Relaxed structures from a DFT study of Sn on S's site in CdS (P63mc)

They can include metastable forms and reference structures, such as a clean host or a free molecule. Learned potentials proposed many of the starting structures, and made any amorphous part.

A periodic cell (Cd24S23Sn, charge -2), relaxed in r2SCAN+rVV10:
48
Lattice="8.2872 0 -6.7361 -4.1436 7.1769 -6.7361 4.1436 7.1769 6.7361" pbc="T T T"
Cd 4.186 4.896 -10.097
Cd 2.001 8.355 -10.017
Cd 6.276 8.356 -9.988
S 4.172 4.775 -7.558
S 1.962 8.332 -7.432
S 6.274 8.301 -7.413
Cd 4.124 9.552 -6.911
Cd -2.103 6.029 -6.761
Cd 2.073 5.929 -6.742
Cd 6.264 5.899 -6.627
Cd -0.111 9.529 -6.634
Cd 6.224 13.223 -6.632
S 4.049 2.366 -4.253
S 4.159 9.562 -4.306
Sn 8.286 2.387 -4.194
S 2.184 5.949 -4.209
S -2.001 5.952 -4.248
S 8.283 9.673 -4.204
S 6.226 6.052 -4.115
S 0.111 9.546 -4.123
S 6.148 13.081 -4.118
Cd 0.07 4.802 -3.491
Cd 4.238 4.706 -3.359
Cd 2.173 8.338 -3.396
Cd 6.22 8.448 -3.409
Cd 4.078 11.893 -3.39
Cd 8.375 4.85 -3.289
S 2.076 1.177 -0.966
S -0.019 4.831 -0.991
S 10.31 8.332 -0.965
S 2.071 8.353 -0.853
S 6.204 8.366 -0.859
S 4.116 4.734 -0.819
S -0.036 11.984 -0.828
S 4.112 11.951 -0.844
S 8.296 4.856 -0.709
Cd -0.027 2.411 -0.085
Cd 2.02 5.931 -0.034
Cd 6.168 5.969 -0.003
Cd 8.317 9.534 -0.03
Cd 0.023 9.594 0
Cd 4.136 9.557 -0.045
S 6.161 5.928 2.53
S 2.124 6.1 2.476
S 4.152 9.585 2.471
Cd 6.179 8.326 3.276
Cd 2.058 8.455 3.28
Cd 4.061 4.764 3.365

A periodic cell (Cd24S23Sn, atomic moments summing to 1.1 μB), relaxed in r2SCAN+rVV10:
48
Lattice="8.2872 0 -6.7361 -4.1436 7.1769 -6.7361 4.1436 7.1769 6.7361" pbc="T T T"
Cd 4.154 4.812 -10.101
Cd 1.856 8.351 -9.954
S 4.154 4.787 -7.57
S 6.229 8.342 -7.605
S 2.067 8.357 -7.462
Cd 4.178 9.59 -6.788
Cd 2.077 5.94 -6.715
Cd 6.225 5.964 -6.715
Cd -0.009 9.578 -6.692
S 4.098 2.439 -4.248
Sn 8.298 2.415 -4.219
S -2.014 5.858 -4.247
S 2.083 5.984 -4.188
S 6.153 6.092 -4.195
S 0.077 9.589 -4.175
S 4.151 9.602 -4.241
S 8.276 9.61 -4.228
S 6.212 13.188 -4.157
Cd 0.057 4.733 -3.372
Cd 4.159 4.806 -3.353
Cd -1.886 8.214 -3.417
Cd 2.141 8.37 -3.366
Cd 6.21 8.457 -3.358
Cd 4.129 11.965 -3.394
Cd 8.171 4.924 -3.216
S 2.195 1.121 -0.948
S 10.345 8.362 -0.92
S 4.163 11.941 -0.858
S -0.013 4.749 -0.848
S 4.115 4.775 -0.824
S 2.064 8.356 -0.831
S 6.216 8.37 -0.83
S -0.025 11.969 -0.818
S 8.285 4.854 -0.702
Cd 0.09 2.271 -0.238
Cd 2.03 5.96 0.001
Cd 6.157 5.988 0.025
Cd -0.017 9.566 -0.03
Cd 4.138 9.561 -0.028
Cd 8.31 9.565 -0.046
Cd 2.084 13.12 -0.038
Cd 10.382 6.034 0.052
S 6.175 5.945 2.547
S 2.018 5.981 2.534
S 4.148 9.539 2.507
Cd 6.217 8.341 3.268
Cd 2.046 8.376 3.277
Cd 4.074 4.805 3.387

A periodic cell (Cd24S23Sn, charge +2), relaxed in r2SCAN+rVV10:
48
Lattice="8.2872 0 -6.7361 -4.1436 7.1769 -6.7361 4.1436 7.1769 6.7361" pbc="T T T"
Cd 4.144 4.765 -10.021
Cd 1.696 8.251 -9.902
S 4.139 4.805 -7.516
S 2.078 8.413 -7.473
S 6.171 8.326 -7.326
Cd 2.054 5.97 -6.736
Cd 4.127 9.617 -6.62
Cd 8.24 9.61 -6.618
Cd 6.191 5.887 -6.544
S 4.168 2.476 -4.291
S -2.165 5.973 -4.31
S 1.981 6.011 -4.208
S -0.29 9.65 -4.198
S 4.098 9.529 -4.112
S 8.22 9.553 -4.111
S 6.261 13.204 -4.135
S 6.297 5.874 -4.042
Cd -0.087 4.703 -3.572
Cd 4.083 4.856 -3.396
Cd 10.249 8.28 -3.377
Cd 2.004 8.382 -3.382
Cd 4.181 11.939 -3.384
Cd 6.167 8.291 -3.324
Cd -1.703 7.949 -2.95
Cd 7.976 4.358 -2.827
S 2.18 1.099 -1.073
S -0.09 4.95 -1.029
S 4.078 4.768 -0.865
S 1.976 8.486 -0.877
S 6.189 8.372 -0.798
S 10.431 8.417 -0.846
S -0.07 11.955 -0.795
S 4.146 11.971 -0.847
Cd 0.162 2.482 -0.563
S 8.244 4.883 -0.451
Cd 2.037 6.081 -0.198
Cd 4.081 2.386 -0.053
Cd 4.111 9.584 -0.061
Cd 8.294 9.556 -0.099
Cd 2.046 13.138 -0.123
Cd 6.049 6.015 0.049
Cd 10.401 6.079 0.073
Sn 1.303 3.359 1.96
S 2.032 5.834 2.373
S 4.045 9.458 2.488
S 6.236 5.942 2.558
Cd 6.236 8.385 3.135
Cd 4.171 4.914 3.453

A periodic cell (Cd24S23Sn, charge +2, atomic moments summing to 1.1 μB), relaxed in r2SCAN+rVV10:
48
Lattice="8.2872 0 -6.7361 -4.1436 7.1769 -6.7361 4.1436 7.1769 6.7361" pbc="T T T"
Cd 4.187 4.739 -10.072
Cd 1.677 8.152 -9.932
S 4.131 4.751 -7.563
S 2.098 8.35 -7.528
S 6.216 8.366 -7.515
Cd 6.175 5.952 -6.758
Cd 4.155 9.573 -6.75
Cd 2.074 5.933 -6.719
Cd 8.301 9.543 -6.71
Cd 0.023 9.552 -6.7
Cd 6.273 13.149 -6.683
Sn 9.017 3.153 -4.425
S 4.182 2.444 -4.273
S -2.133 6.014 -4.259
S 2.022 5.939 -4.2
S 6.004 6.148 -4.242
S 8.301 9.522 -4.184
S 0.154 9.569 -4.186
S 4.098 9.621 -4.227
S 6.253 13.119 -4.168
Cd -0.083 4.745 -3.522
Cd 2.099 1.261 -3.432
Cd 10.309 8.236 -3.425
Cd 4.117 11.965 -3.356
Cd 4.075 4.789 -3.325
Cd 2.17 8.294 -3.319
Cd 6.149 8.522 -3.345
Cd 0.046 11.933 -3.3
Cd -1.754 8.244 -3.233
Cd 7.848 5.278 -2.943
S -0.055 4.868 -0.976
S 2.145 1.181 -0.894
S 10.362 8.307 -0.89
S 4.137 4.749 -0.809
S 2.079 8.353 -0.793
S 6.203 8.354 -0.828
S -0.011 11.926 -0.798
S 4.142 11.953 -0.827
S 8.243 4.855 -0.594
Cd 0.018 2.423 -0.468
Cd 2.049 5.954 -0.095
Cd 8.293 9.53 -0.08
Cd 2.065 13.149 -0.059
Cd 4.148 9.57 -0.006
Cd 6.095 6.025 0.123
S 1.916 5.59 2.488
S 4.08 9.475 2.536
S 6.186 6.023 2.62

A periodic cell (Cd24S23Sn, charge +4), relaxed in r2SCAN+rVV10:
48
Lattice="8.2872 0 -6.7361 -4.1436 7.1769 -6.7361 4.1436 7.1769 6.7361" pbc="T T T"
Cd 4.142 4.968 -10.086
Cd 0.591 7.698 -9.24
S 4.177 4.849 -7.579
S 6.296 8.343 -7.443
S 2.081 8.351 -7.42
Cd -1.974 5.993 -6.791
Cd 4.204 9.537 -6.833
Cd 6.21 13.005 -6.777
Cd 6.254 5.921 -6.695
Cd 8.334 9.591 -6.604
Cd 2.183 5.975 -6.543
Cd 0.074 9.641 -6.519
Sn 6.898 1.614 -4.832
S 4.402 2.344 -4.375
S -2.086 6.091 -4.268
S 4.199 9.575 -4.298
S 6.225 5.981 -4.186
S 6.215 13.481 -4.203
S 2.198 6.008 -4.059
S 0.093 9.68 -4.052
S 8.248 9.701 -4.061
Cd 0.021 5.028 -3.352
Cd 6.186 8.385 -3.356
Cd 4.169 11.85 -3.393
Cd 4.232 4.717 -3.306
Cd 8.382 5.314 -3.257
Cd 2.193 8.427 -3.299
Cd 0.088 12.057 -3.213
Cd -1.602 8.202 -3.111
Cd 0.274 2.38 -1.169
S 2.423 1.123 -1.126
S 8.282 4.751 -0.86
S 4.284 12.045 -0.872
S 4.15 4.729 -0.815
S 0.059 4.8 -0.798
S 6.177 8.328 -0.803
S 2.099 8.433 -0.76
S 10.486 8.365 -0.692
S 0.07 11.98 -0.711
Cd 8.222 9.618 -0.326
Cd 2.147 6.022 -0.052
Cd 6.195 5.919 -0.028
Cd 4.159 9.653 -0.037
S 6.303 5.947 2.503
S 2.225 6.044 2.518
S 4.155 9.742 2.6
Cd 6.194 8.382 2.907
Cd 2.049 8.454 3.152

A periodic cell (Cd24S23Sn, charge -1, atomic moments summing to 0.6 μB), relaxed in r2SCAN+rVV10:
48
Lattice="8.2872 0 -6.7361 -4.1436 7.1769 -6.7361 4.1436 7.1769 6.7361" pbc="T T T"
Cd 4.174 4.841 -10.115
Cd 6.229 8.171 -9.966
Cd 2.002 8.348 -9.863
S 4.166 4.777 -7.577
S 6.269 8.322 -7.435
S 2.013 8.362 -7.36
Cd 4.17 9.576 -6.805
Cd 2.085 5.921 -6.726
Cd 6.248 5.911 -6.664
Cd -0.104 9.553 -6.627
Sn 8.316 2.384 -4.254
S -2.008 5.87 -4.289
S 4.188 2.389 -4.248
S 2.14 5.975 -4.201
S 6.138 6.098 -4.155
S 4.128 9.608 -4.234
S 8.294 9.626 -4.211
S 6.208 13.178 -4.154
S -0.028 9.526 -4.112
Cd 0.073 4.747 -3.493
Cd 2.097 8.379 -3.395
Cd 6.207 8.483 -3.379
Cd 4.127 11.971 -3.402
Cd 4.177 4.743 -3.341
Cd 8.168 4.874 -3.284
S 2.121 1.176 -0.985
S -0.018 4.848 -0.989
S 10.36 8.361 -0.957
S 2.079 8.359 -0.851
S 4.145 11.958 -0.859
S 4.113 4.748 -0.807
S 6.233 8.366 -0.84
S -0.027 11.981 -0.837
S 8.296 4.843 -0.733
Cd 0.034 2.43 -0.164
Cd 4.151 9.561 -0.054
Cd 2.06 13.193 -0.074
Cd 2.02 5.951 -0.017
Cd 6.172 5.968 0.004
Cd 10.374 6.05 0.046
Cd 8.341 9.544 -0.05
Cd 0.039 9.596 -0.005
S 6.165 5.94 2.533
S 2.024 5.991 2.509
S 4.175 9.527 2.469
Cd 6.266 8.352 3.245
Cd 2.068 8.377 3.266
Cd 4.066 4.77 3.36

A periodic cell (Cd24S23Sn, charge +1, atomic moments summing to 1.7 μB), relaxed in r2SCAN+rVV10:
48
Lattice="8.2872 0 -6.7361 -4.1436 7.1769 -6.7361 4.1436 7.1769 6.7361" pbc="T T T"
Cd 4.155 4.798 -10.085
Cd 1.821 8.234 -9.994
S 4.139 4.777 -7.562
S 2.04 8.344 -7.51
S 6.234 8.351 -7.507
Cd 4.134 9.552 -6.772
Cd 2.063 5.935 -6.719
Cd 6.201 5.942 -6.712
Cd 6.223 13.155 -6.715
S 4.112 2.417 -4.233
Sn 8.3 2.394 -4.237
S -2.063 5.951 -4.231
S 2.092 5.987 -4.196
S 6.186 6.018 -4.19
S 0.064 9.599 -4.186
S 4.149 9.573 -4.24
S 8.276 9.596 -4.197
S 6.199 13.111 -4.192
Cd 0.026 4.781 -3.431
Cd 2.127 8.369 -3.365
Cd 6.205 8.418 -3.369
Cd 4.115 11.925 -3.366
Cd 4.143 4.786 -3.342
Cd 8.312 5.092 -3.259
Cd 0.005 11.982 -3.335
Cd -1.798 8.232 -3.249
S 2.116 1.166 -0.883
S -0.013 4.818 -0.888
S 10.305 8.335 -0.894
S 4.132 4.77 -0.823
S 8.278 4.794 -0.781
S 2.063 8.371 -0.838
S 6.205 8.356 -0.841
S 4.142 11.939 -0.837
S -0.012 11.961 -0.818
Cd -0.01 2.372 -0.37
Cd 4.123 2.401 0.027
Cd 2.065 5.977 -0.042
Cd 6.182 5.979 0.011
Cd 4.141 9.548 -0.02
Cd 0.02 9.581 0.016
Cd 8.269 9.561 -0.032
Cd 2.077 13.137 -0.034
S 2.121 6.013 2.496
S 6.214 5.968 2.535
S 4.151 9.567 2.519
Cd 2.06 8.406 3.299
Cd 6.212 8.357 3.312

A periodic cell (Cd24S23Sn, charge +3, atomic moments summing to 0.5 μB), relaxed in r2SCAN+rVV10:
48
Lattice="8.2872 0 -6.7361 -4.1436 7.1769 -6.7361 4.1436 7.1769 6.7361" pbc="T T T"
Cd 4.145 4.79 -9.991
Cd 1.684 8.16 -9.902
S 4.142 4.803 -7.492
S 2.064 8.345 -7.484
S 6.181 8.321 -7.494
Cd 6.208 5.93 -6.654
Cd 4.125 9.548 -6.7
Cd 8.182 9.626 -6.683
Cd 6.229 13.138 -6.676
Cd 2.079 5.957 -6.613
S 4.191 2.462 -4.244
S -2.077 5.913 -4.189
S 6.189 6.051 -4.152
S -0.032 9.639 -4.186
S 4.131 9.588 -4.192
S 8.154 9.622 -4.178
S 6.255 13.149 -4.168
S 2.058 6.018 -4.077
Cd 10.118 8.288 -3.532
Cd 0.022 4.747 -3.435
Cd 2.09 8.447 -3.352
Cd 4.155 4.815 -3.339
Cd 6.136 8.417 -3.253
Cd 4.198 11.922 -3.288
Cd 0.074 12.034 -3.278
Cd 8.137 4.941 -3.142
Cd -1.624 8.073 -3.135
Cd -0.122 2.186 -1.198
S 10.157 8.244 -0.975
S 2.115 1.141 -0.887
S 4.185 4.769 -0.824
S 2.006 8.534 -0.815
S -0.015 11.987 -0.793
S 4.177 11.96 -0.755
S 0.053 4.706 -0.686
S 8.299 4.755 -0.725
S 6.149 8.356 -0.736
Cd 2.208 6.159 -0.249
Cd 4.144 2.394 -0.006
Cd 8.23 9.584 -0.043
Cd 2.081 13.118 -0.006
Cd 6.223 5.97 0.055
Cd 4.126 9.593 0.077
Sn 1.231 3.465 1.497
S 2.079 5.847 2.387
S 6.283 5.931 2.569
S 4.087 9.46 2.692
Cd 6.331 8.323 3.255

A periodic cell (Cd24S23Sn, charge +4), relaxed in r2SCAN+rVV10:
48
Lattice="8.2872 0 -6.7361 -4.1436 7.1769 -6.7361 4.1436 7.1769 6.7361" pbc="T T T"
Cd 4.167 4.776 -9.966
Cd 1.663 8.108 -10.005
S 2.322 8.214 -7.625
S 4.172 4.707 -7.477
S 6.282 8.245 -7.437
Cd 0.328 9.274 -6.77
Cd 4.267 9.564 -6.751
Cd 6.129 13.103 -6.657
Cd 2.138 5.871 -6.608
Cd 8.186 9.689 -6.63
Cd 6.178 5.856 -6.546
S 4.179 2.476 -4.226
S -2.12 5.955 -4.215
S -0.018 9.623 -4.24
S 4.144 9.629 -4.247
S 6.255 13.073 -4.17
S 2.086 6.026 -4.076
S 8.14 9.6 -4.139
S 6.078 5.965 -4.039
Cd 10.182 8.353 -3.567
Cd -0.008 4.823 -3.475
Cd 2.15 8.451 -3.395
Cd 6.088 8.4 -3.273
Cd 4.178 11.928 -3.268
Cd 0.019 12.026 -3.261
Cd 4.048 4.743 -3.125
Cd 8.254 5.422 -3.067
Cd -1.54 8.037 -3.078
Cd -0.192 2.223 -1.284
S 10.136 8.2 -0.989
S 2.021 8.685 -0.872
S 2.132 1.248 -0.831
S 0.017 4.743 -0.794
S -0.077 12.022 -0.791
S 8.157 4.771 -0.724
S 6.097 8.256 -0.738
S 4.148 12.034 -0.739
S 3.837 4.596 -0.546
Cd 1.953 6.369 -0.213
Cd 8.188 9.49 -0.041
Cd 4.178 9.654 0.047
Cd 2.015 13.16 -0.015
Cd 6.034 5.885 0.137
Sn 1.762 3.418 1.03
S 2.054 5.915 2.395
S 6.235 5.936 2.635
S 4.126 9.521 2.675
Cd 6.326 8.34 3.259

A periodic cell (Cd24S23Sn, charge +3, atomic moments summing to 0.5 μB), relaxed in r2SCAN+rVV10:
48
Lattice="8.2872 0 -6.7361 -4.1436 7.1769 -6.7361 4.1436 7.1769 6.7361" pbc="T T T"
Sn 4.233 7.794 -11.952
Cd 1.759 8.25 -9.905
S 4.15 4.761 -7.547
S 2.05 8.38 -7.493
S 6.182 8.394 -7.49
Cd 6.176 13.042 -6.842
Cd 2.137 5.991 -6.685
Cd 6.146 5.993 -6.703
Cd 8.299 9.525 -6.685
Cd 4.113 9.581 -6.724
S -2.148 6.029 -4.304
S 4.163 2.447 -4.211
S 6.164 6.013 -4.195
S 2.172 6.09 -4.182
S 8.268 9.511 -4.165
S 0.048 9.574 -4.184
S 4.175 9.639 -4.217
S 6.333 13.189 -4.246
Cd 0.082 4.984 -3.482
Cd 2.127 1.199 -3.402
Cd 4.148 4.8 -3.281
Cd 8.289 5.264 -3.256
Cd 6.157 8.402 -3.306
Cd 2.155 8.459 -3.293
Cd 8.331 11.84 -3.291
Cd 0.062 11.946 -3.347
Cd 4.192 11.969 -3.349
Cd -1.801 8.324 -3.168
Cd -0.028 2.589 -1.084
S -0.023 5.014 -0.928
S 2.041 1.178 -0.765
S 4.146 4.766 -0.781
S 8.212 4.773 -0.839
S 10.358 8.341 -0.813
S 2.108 8.422 -0.772
S 6.204 8.362 -0.779
S -0.005 11.894 -0.83
S 4.27 11.926 -0.825
Cd 2.146 13.002 -0.202
Cd 4.121 2.409 0.043
Cd 2.117 6.021 -0.03
Cd 8.27 9.555 -0.014
Cd 6.172 5.996 0.069
Cd 4.173 9.562 0.098
S 2.147 5.944 2.507
S 6.269 5.992 2.597
S 4.151 9.655 2.692
Cd 2.052 8.33 3.311

A periodic cell (Cd24S23Sn, charge +3, atomic moments summing to 0.5 μB), relaxed in r2SCAN+rVV10:
48
Lattice="8.2872 0 -6.7361 -4.1436 7.1769 -6.7361 4.1436 7.1769 6.7361" pbc="T T T"
Cd 1.774 8.041 -9.846
S 4.138 4.756 -7.556
S 6.274 8.46 -7.626
S 2.149 8.311 -7.464
Cd 6.126 6.112 -6.885
Cd 2.072 5.902 -6.662
Cd 0.097 9.579 -6.704
Cd 4.194 9.563 -6.729
Cd 6.304 13.109 -6.729
Sn 6.903 3.405 -5.175
S 4.339 2.442 -4.273
S 6.281 5.89 -4.279
S -2.056 5.924 -4.227
S 4.242 9.474 -4.223
S 8.348 9.52 -4.184
S 0.143 9.618 -4.199
S 6.284 13.077 -4.212
S 2.081 5.985 -4.143
Cd 0.028 4.769 -3.4
Cd 4.122 4.837 -3.302
Cd -1.572 8.141 -3.3
Cd 2.184 8.378 -3.31
Cd 6.293 8.379 -3.324
Cd 4.242 11.822 -3.333
Cd 8.334 11.899 -3.338
Cd 0.123 11.982 -3.3
Cd 8.484 4.907 -3.19
Cd 0.18 2.238 -1.061
S 2.32 1.079 -0.922
S 10.39 8.303 -0.869
S -0.02 4.746 -0.759
S 4.183 4.744 -0.824
S 8.341 4.767 -0.761
S 2.121 8.325 -0.787
S 6.213 8.282 -0.813
S 0.059 11.927 -0.801
S 4.212 11.859 -0.805
Cd 8.267 9.509 -0.146
Cd 2.12 5.934 -0.032
Cd 6.237 5.909 0.028
Cd 0.09 9.555 0.03
Cd 2.148 13.063 -0.035
Cd 4.176 9.502 0.076
S 2.192 5.894 2.495
S 6.357 5.884 2.535
S 4.268 9.495 2.668
Cd 6.423 8.258 3.247
Cd 2.09 8.269 3.283

A periodic cell (Cd24S23Sn, charge +2), relaxed in r2SCAN+rVV10:
48
Lattice="8.2872 0 -6.7361 -4.1436 7.1769 -6.7361 4.1436 7.1769 6.7361" pbc="T T T"
Cd 3.815 7.753 -11.173
S 2.023 8.361 -7.722
S 6.15 8.374 -7.577
S 4.104 4.724 -7.517
Cd 2.006 5.917 -6.825
Cd 6.165 5.97 -6.775
Cd 4.061 9.492 -6.675
Cd 8.258 9.512 -6.698
Cd 6.15 13.001 -6.653
S 1.858 6.069 -4.283
S -2.207 5.894 -4.158
S 6.036 6.045 -4.24
S 8.287 9.391 -4.176
S -0.005 9.608 -4.235
S 4.081 9.607 -4.183
S 4.145 2.413 -4.133
S 6.213 13.1 -4.133
Cd 3.89 4.902 -3.436
Cd 2.078 1.141 -3.297
Cd -0.054 4.709 -3.316
Cd -1.829 8.258 -3.306
Cd 2.046 8.406 -3.32
Cd 6.118 8.418 -3.322
Cd 8.172 11.719 -3.293
Cd -0.027 11.955 -3.284
Cd 4.062 11.99 -3.345
Cd 8.158 5.265 -3.2
Sn 6.435 2.624 -3.076
S 4.092 4.754 -0.898
S 2.07 1.12 -0.761
S -0.061 4.692 -0.76
S 8.197 4.736 -0.764
S 10.306 8.244 -0.783
S 2.025 8.308 -0.805
S 6.185 8.347 -0.796
S -0.04 11.902 -0.776
S 4.092 11.881 -0.828
Cd -0.042 2.285 -0.094
Cd 4.118 2.388 -0.018
Cd 2.029 5.916 -0.006
Cd 6.112 5.968 0.03
Cd 4.096 9.501 0.037
Cd 8.268 9.501 0.029
Cd 2.055 13.059 0.018
S 2.032 5.888 2.537
S 6.149 5.974 2.551
S 4.16 9.517 2.58
Cd 2.114 8.291 3.397

A periodic cell (Cd24S23Sn, charge -1, atomic moments summing to 0.6 μB), relaxed in r2SCAN+rVV10:
48
Lattice="8.2872 0 -6.7361 -4.1436 7.1769 -6.7361 4.1436 7.1769 6.7361" pbc="T T T"
Cd 4.111 4.836 -10.097
S 4.123 4.767 -7.562
S 6.192 8.333 -7.63
S 1.972 8.299 -7.477
Cd 4.087 9.56 -6.9
Cd 8.219 9.547 -6.756
Cd 2.031 5.914 -6.721
Cd 6.19 5.973 -6.712
Cd -0.059 9.557 -6.692
Cd 6.175 13.181 -6.656
S 4.123 9.55 -4.316
S 3.99 2.39 -4.224
S -2.042 5.878 -4.22
S 2.104 5.953 -4.189
S 6.171 6.069 -4.193
S 0.098 9.592 -4.177
S 8.239 9.616 -4.217
Sn 8.182 2.419 -4.119
S 6.113 13.064 -4.144
Cd -1.951 8.301 -3.492
Cd 0.054 4.773 -3.36
Cd 4.19 4.751 -3.368
Cd 2.138 8.341 -3.391
Cd 6.166 8.441 -3.38
Cd 10.306 8.471 -3.36
Cd 4.054 11.874 -3.389
Cd 6.02 1.124 -3.312
Cd 8.324 4.95 -3.348
S 2.125 1.097 -0.917
S 2.018 8.355 -0.854
S -0.028 4.769 -0.839
S 4.087 4.759 -0.831
S 8.255 4.845 -0.774
S 6.164 8.357 -0.842
S 10.325 8.369 -0.84
S 4.108 11.902 -0.85
S -0.069 11.958 -0.808
Cd 0.081 2.313 -0.114
Cd 2.018 5.963 0.001
Cd 6.149 5.96 0.004
Cd 4.086 9.526 -0.001
Cd 8.247 9.545 -0.001
Cd 2.041 13.095 -0.006
S 6.15 5.931 2.534
S 2.111 6.126 2.517
S 4.107 9.583 2.524
Cd 6.131 8.313 3.304
Cd 4.053 4.793 3.393

A periodic cell (Cd24S23Sn, charge -2), relaxed in r2SCAN+rVV10:
48
Lattice="8.2872 0 -6.7361 -4.1436 7.1769 -6.7361 4.1436 7.1769 6.7361" pbc="T T T"
Cd 4.185 4.906 -10.063
Cd 1.929 8.334 -9.998
Cd 6.287 8.352 -9.97
S 4.156 4.78 -7.526
S 1.923 8.318 -7.401
S 6.283 8.302 -7.384
Cd 4.104 9.56 -7.003
Cd 8.243 2.412 -6.663
Cd 2.054 5.923 -6.697
Cd -2.105 6.029 -6.729
Cd 6.253 5.903 -6.609
Cd -0.132 9.54 -6.608
Cd 6.21 13.221 -6.614
S 4.141 9.576 -4.359
S 4.005 2.37 -4.227
S 2.176 5.949 -4.165
S -1.997 5.951 -4.214
S 8.28 9.681 -4.171
S 6.213 6.068 -4.097
S 0.099 9.564 -4.099
S 6.144 13.077 -4.099
Sn 8.24 2.399 -4.04
Cd 0.068 4.805 -3.418
Cd 2.178 8.355 -3.405
Cd 6.186 8.474 -3.417
Cd 10.341 8.483 -3.387
Cd 4.066 11.88 -3.379
Cd 4.244 4.705 -3.329
Cd 8.395 4.913 -3.311
S 2.032 1.192 -0.899
S -0.019 4.807 -0.921
S 2.062 8.373 -0.856
S 6.178 8.379 -0.861
S 10.312 8.353 -0.9
S 4.113 4.743 -0.792
S -0.041 11.993 -0.802
S 4.099 11.954 -0.83
S 8.283 4.884 -0.711
Cd 2.02 5.961 -0.03
Cd 6.163 5.989 0.02
Cd 8.284 9.533 -0.01
Cd 0.022 9.603 0.032
Cd 4.12 9.563 -0.015
S 2.147 6.14 2.488
S 4.136 9.605 2.498
S 6.163 5.954 2.556
Cd 6.139 8.339 3.348
Cd 4.068 4.78 3.391

A periodic cell (Cd24S23Sn, charge +4), relaxed in r2SCAN+rVV10:
48
Lattice="8.2872 0 -6.7361 -4.1436 7.1769 -6.7361 4.1436 7.1769 6.7361" pbc="T T T"
Cd 4.12 7.592 -12.376
S 1.916 8.322 -7.704
S 4.147 4.689 -7.456
S 6.119 8.435 -7.448
Cd 2.11 5.953 -6.739
Cd 3.953 9.472 -6.689
Cd 4.137 2.319 -6.598
Cd 6.089 6.037 -6.632
Cd 5.959 12.892 -6.645
Cd 8.232 9.541 -6.547
S -2.386 6.13 -4.3
S 2.067 6.078 -4.229
S 0.052 9.578 -4.173
S 4.128 9.594 -4.193
S 6.07 6.001 -4.13
S 6.135 13.265 -4.075
S 4.209 2.294 -4.02
S 8.243 9.52 -4.025
Cd -0.066 4.998 -3.584
Sn 6.479 1.399 -3.422
Cd 4.031 4.775 -3.286
Cd 10.31 8.288 -3.331
Cd 4.045 11.924 -3.304
Cd 8.195 5.278 -3.17
Cd 2.131 8.418 -3.229
Cd 6.11 8.392 -3.223
Cd -0.075 11.913 -3.212
Cd 8.178 11.883 -3.207
Cd -1.629 8.192 -3.074
Cd -0.09 2.699 -1.13
S -0.124 5.117 -1.012
S 4.021 4.739 -0.777
S 8.051 4.69 -0.775
S 4.239 11.836 -0.78
S 6.215 8.326 -0.686
S 2.021 8.426 -0.708
S -0.111 11.952 -0.674
S 1.894 1.153 -0.641
S 10.429 8.259 -0.623
Cd 2.158 12.919 -0.165
Cd 2.016 6.014 0.016
Cd 4.033 2.387 0.051
Cd 6.029 5.955 0.136
Cd 4.138 9.468 0.148
S 2.05 5.916 2.566
S 6.121 5.944 2.668
S 4.115 9.627 2.764
Cd 6.215 8.291 3.452

A periodic cell (Cd24S23Sn, charge +3, atomic moments summing to 0.6 μB), relaxed in r2SCAN+rVV10:
48
Lattice="8.2872 0 -6.7361 -4.1436 7.1769 -6.7361 4.1436 7.1769 6.7361" pbc="T T T"
Cd 4.592 8.091 -11.816
S 1.925 8.317 -7.632
S 4.082 4.739 -7.485
S 6.1 8.369 -7.435
Cd 2.024 5.936 -6.702
Cd 6.101 5.961 -6.652
Cd 3.97 9.534 -6.726
Cd 8.202 9.547 -6.61
Cd 6.113 13.109 -6.604
S -2.192 5.979 -4.218
S 2.059 6.028 -4.188
S 0.033 9.579 -4.202
S 4.108 9.602 -4.218
S 4.122 2.302 -4.119
S 6.11 5.963 -4.142
S 8.195 9.563 -4.099
S 6.121 13.295 -4.039
Cd 0.013 4.814 -3.451
Sn 6.376 1.409 -3.397
Cd 10.271 8.337 -3.388
Cd 4.058 4.748 -3.314
Cd 2.117 8.4 -3.292
Cd 6.102 8.379 -3.298
Cd -0.08 11.931 -3.253
Cd 4.047 11.935 -3.3
Cd 8.189 11.925 -3.252
Cd 8.237 5.28 -3.132
Cd -1.54 8.138 -3.026
S -0.093 4.941 -0.898
S 1.961 1.118 -0.755
S 4.059 4.739 -0.803
S 6.116 8.319 -0.765
S 10.221 8.297 -0.807
S 1.964 8.386 -0.775
S 4.146 11.866 -0.781
Cd -0.17 2.521 -0.712
S 8.192 4.763 -0.728
S -0.129 11.928 -0.732
Cd 2.052 12.965 -0.096
Cd 4.022 2.383 0.012
Cd 2.034 5.99 -0.009
Cd 8.162 9.525 0.034
Cd 6.088 5.948 0.081
Cd 4.059 9.488 0.095
S 2.049 5.937 2.527
S 6.127 5.914 2.607
S 4.101 9.554 2.655
Cd 6.16 8.272 3.386
